Relaxed structures: Nb3RuN4

Biaxial strain was applied to Nb3RuN4 in the (0001) plane. Positive strain is tensile. The atoms and the rest of the lattice relaxed, so that the only stress is the imposed one.

Nb3RuN4 (P3m1), relaxed in PBEsol (VASP):
{"group": "P3m1", "cell": {"a": 3.105, "c": 10.049}, "sites": [["N", "1a", 0, 0, 0.0189], ["N", "1a", 0, 0, 0.4963], ["N", "1b", "1/3", "2/3", 0.7572], ["N", "1c", "2/3", "1/3", 0.2502], ["Nb", "1b", "1/3", "2/3", 0.3732], ["Nb", "1c", "2/3", "1/3", 0.6129], ["Nb", "1c", "2/3", "1/3", 0.8855], ["Ru", "1b", "1/3", "2/3", 0.1058]]}

Nb3RuN4 (P3m1), -0.75% biaxial strain in the (0001) plane, relaxed in PBEsol (VASP):
{"group": "P3m1", "cell": {"a": 3.082, "c": 10.132}, "sites": [["N", "1a", 0, 0, 0.0188], ["N", "1a", 0, 0, 0.4962], ["N", "1b", "1/3", "2/3", 0.7567], ["N", "1c", "2/3", "1/3", 0.2511], ["Nb", "1b", "1/3", "2/3", 0.3729], ["Nb", "1c", "2/3", "1/3", 0.6134], ["Nb", "1c", "2/3", "1/3", 0.8849], ["Ru", "1b", "1/3", "2/3", 0.1061]]}

Nb3RuN4 (P3m1), +0.75% biaxial strain in the (0001) plane, relaxed in PBEsol (VASP):
{"group": "P3m1", "cell": {"a": 3.128, "c": 9.967}, "sites": [["N", "1a", 0, 0, 0.019], ["N", "1a", 0, 0, 0.4964], ["N", "1b", "1/3", "2/3", 0.7578], ["N", "1c", "2/3", "1/3", 0.2494], ["Nb", "1b", "1/3", "2/3", 0.3736], ["Nb", "1c", "2/3", "1/3", 0.6122], ["Nb", "1c", "2/3", "1/3", 0.8861], ["Ru", "1b", "1/3", "2/3", 0.1057]]}

Nb3RuN4 (P3m1), +1.5% biaxial strain in the (0001) plane, relaxed in PBEsol (VASP):
{"group": "P3m1", "cell": {"a": 3.152, "c": 9.885}, "sites": [["N", "1a", 0, 0, 0.0191], ["N", "1a", 0, 0, 0.4964], ["N", "1b", "1/3", "2/3", 0.7584], ["N", "1c", "2/3", "1/3", 0.2485], ["Nb", "1b", "1/3", "2/3", 0.3739], ["Nb", "1c", "2/3", "1/3", 0.6113], ["Nb", "1c", "2/3", "1/3", 0.8867], ["Ru", "1b", "1/3", "2/3", 0.1057]]}

Nb3RuN4 (P3m1), +1.5% biaxial strain in the (0001) plane, other dimensions held, relaxed in PBEsol (VASP):
{"group": "P3m1", "cell": {"a": 3.152, "c": 10.049}, "sites": [["N", "1a", 0, 0, 0.019], ["N", "1a", 0, 0, 0.4966], ["N", "1b", "1/3", "2/3", 0.7582], ["N", "1c", "2/3", "1/3", 0.2514], ["Nb", "1b", "1/3", "2/3", 0.3736], ["Nb", "1c", "2/3", "1/3", 0.6114], ["Nb", "1c", "2/3", "1/3", 0.8852], ["Ru", "1b", "1/3", "2/3", 0.1045]]}
